Relaxed structures: Cu14ZnSn

One point defect at a time was put into Cu14ZnSn: Cu vacancy (site 1 of 7); Cu vacancy (site 5 of 7). The perfect cell has 48 atoms. Its lattice was held, and the atoms relaxed.

Cu14ZnSn (Amm2), relaxed in r2SCAN:
{"group": "Amm2", "cell": {"a": 8.386, "b": 5.288, "c": 8.847}, "sites": [["Cu", "2a", 0, 0, 0.4922], ["Cu", "2a", 0, 0, 0.9905], ["Cu", "4c", 0.2408, 0, 0.8229], ["Cu", "4c", 0.2463, 0, 0.3224], ["Cu", "4d", 0, 0.2474, 0.2427], ["Cu", "4e", 0.5, 0.2475, 0.8958], ["Cu", "8f", 0.239, 0.2435, 0.0693], ["Sn", "2b", 0.5, 0, 0.6439], ["Zn", "2b", 0.5, 0, 0.1457]]}

Cu14ZnSn (Amm2), relaxed in PBEsol:
{"group": "Amm2", "cell": {"a": 8.346, "b": 5.259, "c": 8.827}, "sites": [["Cu", "2a", 0, 0, 0.4911], ["Cu", "2a", 0, 0, 0.9899], ["Cu", "4c", 0.241, 0, 0.8228], ["Cu", "4c", 0.2467, 0, 0.322], ["Cu", "4d", 0, 0.2476, 0.2418], ["Cu", "4e", 0.5, 0.2477, 0.8972], ["Cu", "8f", 0.2394, 0.2439, 0.069], ["Sn", "2b", 0.5, 0, 0.6455], ["Zn", "2b", 0.5, 0, 0.1469]]}

A neutral Cu vacancy (site 1 of 7) in Cu14ZnSn (Amm2), 48-atom cell, relaxed in r2SCAN:
{"group": "Amm2", "cell": {"a": 8.386, "b": 15.864, "c": 8.847}, "sites": [["Cu", "2a", 0, 0, 0.4938], ["Cu", "4c", 0.2374, 0, 0.8239], ["Cu", "4c", 0.2457, 0, 0.3212], ["Cu", "4d", 0, 0.0821, 0.2432], ["Cu", "4d", 0, 0.084, 0.7461], ["Cu", "4d", 0, 0.1662, 0.4912], ["Cu", "4d", 0, 0.1683, 0.9934], ["Cu", "4d", 0, 0.2489, 0.7434], ["Cu", "4e", 0.5, 0.0819, 0.8955], ["Cu", "4e", 0.5, 0.0841, 0.395], ["Cu", "4e", 0.5, 0.2489, 0.3949], ["Cu", "8f", 0.2319, 0.0795, 0.067], ["Cu", "8f", 0.2387, 0.0853, 0.5698], ["Cu", "8f", 0.2395, 0.2476, 0.5694], ["Cu", "8f", 0.2405, 0.1663, 0.322], ["Cu", "8f", 0.246, 0.1661, 0.8235], ["Sn", "2b", 0.5, 0, 0.6428], ["Sn", "4e", 0.5, 0.1662, 0.1425], ["Zn", "2b", 0.5, 0, 0.1444], ["Zn", "4e", 0.5, 0.1668, 0.6458]]}

A neutral Cu vacancy (site 1 of 7) in Cu14ZnSn (Amm2), 48-atom cell, relaxed in PBEsol:
{"group": "Amm2", "cell": {"a": 8.346, "b": 15.777, "c": 8.827}, "sites": [["Cu", "2a", 0, 0, 0.4928], ["Cu", "4c", 0.2375, 0, 0.8239], ["Cu", "4c", 0.2462, 0, 0.3209], ["Cu", "4d", 0, 0.0821, 0.2423], ["Cu", "4d", 0, 0.084, 0.7453], ["Cu", "4d", 0, 0.1662, 0.4906], ["Cu", "4d", 0, 0.1682, 0.9922], ["Cu", "4d", 0, 0.249, 0.7425], ["Cu", "4e", 0.5, 0.0819, 0.8967], ["Cu", "4e", 0.5, 0.084, 0.3963], ["Cu", "4e", 0.5, 0.249, 0.3961], ["Cu", "8f", 0.2322, 0.0796, 0.0668], ["Cu", "8f", 0.239, 0.0852, 0.5696], ["Cu", "8f", 0.2398, 0.2477, 0.5691], ["Cu", "8f", 0.2407, 0.1663, 0.322], ["Cu", "8f", 0.2464, 0.1662, 0.8231], ["Sn", "2b", 0.5, 0, 0.6445], ["Sn", "4e", 0.5, 0.1661, 0.1439], ["Zn", "2b", 0.5, 0, 0.1456], ["Zn", "4e", 0.5, 0.1668, 0.6469]]}

A neutral Cu vacancy (site 5 of 7) in Cu14ZnSn (Amm2), 48-atom cell, relaxed in r2SCAN:
47
Lattice="8.3858 0 0 0 0 8.8474 0 -7.9321 -4.4237" pbc="T T T"
Cu 0 -6.62 -2.277
Cu 2.019 -5.287 -1.569
Cu 6.367 -5.287 -1.569
Cu 4.193 -6.592 -0.92
Cu 4.193 -3.983 -0.918
Cu 0 -5.294 -0.087
Cu 0 -2.644 -0.058
Cu 2.002 -6.582 0.609
Cu 6.384 -6.582 0.609
Cu 1.997 -3.995 0.619
Cu 6.389 -3.995 0.619
Cu 1.974 -1.289 0.635
Cu 6.412 -1.289 0.635
Zn 4.193 -5.286 1.287
Sn 4.193 -2.639 1.274
Zn 4.193 -0.001 1.288
Cu 0 -6.607 2.144
Cu 0 -4.003 2.149
Cu 1.98 -2.622 2.839
Cu 6.406 -2.622 2.839
Cu 2.04 -0.009 2.846
Cu 6.346 -0.009 2.846
Cu 2.065 -5.289 2.853
Cu 6.321 -5.289 2.853
Cu 4.193 -6.619 3.501
Cu 4.193 -3.95 3.499
Cu 4.193 -1.334 3.498
Cu 0 -2.64 4.329
Cu 0 -0.01 4.341
Cu 0 -5.292 4.356
Cu 2.001 -6.652 5.046
Cu 6.385 -6.652 5.046
Cu 2.002 -3.921 5.029
Cu 6.383 -3.921 5.029
Cu 2.002 -1.353 5.027
Cu 6.384 -1.353 5.027
Sn 4.193 -5.285 5.692
Zn 4.193 -2.643 5.718
Sn 4.193 -0.001 5.701
Cu 0 -3.951 6.569
Cu 0 -1.338 6.569
Cu 2.062 -2.641 7.285
Cu 6.324 -2.641 7.285
Cu 2.018 -0.004 7.29
Cu 6.368 -0.004 7.29
Cu 4.193 -1.31 7.923
Cu 0 -0.004 8.767

A neutral Cu vacancy (site 5 of 7) in Cu14ZnSn (Amm2), 48-atom cell, relaxed in PBEsol:
47
Lattice="8.3459 0 0 0 0 8.8267 0 -7.8883 -4.4134" pbc="T T T"
Cu 0 -6.586 -2.28
Cu 2.011 -5.259 -1.566
Cu 6.335 -5.259 -1.566
Cu 4.173 -6.557 -0.907
Cu 4.173 -3.959 -0.906
Cu 0 -5.265 -0.092
Cu 0 -2.629 -0.065
Cu 1.995 -6.548 0.605
Cu 6.351 -6.548 0.605
Cu 1.991 -3.972 0.614
Cu 6.355 -3.972 0.614
Cu 1.966 -1.284 0.633
Cu 6.38 -1.284 0.633
Zn 4.173 -5.257 1.295
Sn 4.173 -2.624 1.283
Zn 4.173 0 1.295
Cu 0 -6.572 2.132
Cu 0 -3.979 2.136
Cu 2.058 -5.259 2.843
Cu 6.287 -5.259 2.843
Cu 1.971 -2.606 2.83
Cu 6.375 -2.606 2.83
Cu 2.034 -0.01 2.836
Cu 6.312 -0.01 2.836
Cu 4.173 -6.581 3.504
Cu 4.173 -3.928 3.502
Cu 4.173 -1.326 3.5
Cu 0 -5.262 4.338
Cu 0 -2.625 4.314
Cu 0 -0.013 4.319
Cu 1.995 -6.613 5.031
Cu 6.351 -6.613 5.031
Cu 1.996 -3.901 5.014
Cu 6.35 -3.901 5.014
Cu 1.996 -1.344 5.014
Cu 6.35 -1.344 5.014
Sn 4.173 -5.255 5.691
Zn 4.173 -2.628 5.715
Sn 4.173 0 5.699
Cu 0 -3.93 6.547
Cu 0 -1.33 6.547
Cu 2.056 -2.627 7.265
Cu 6.29 -2.627 7.265
Cu 2.011 -0.004 7.273
Cu 6.335 -0.004 7.273
Cu 4.173 -1.303 7.916
Cu 0 -0.005 8.744
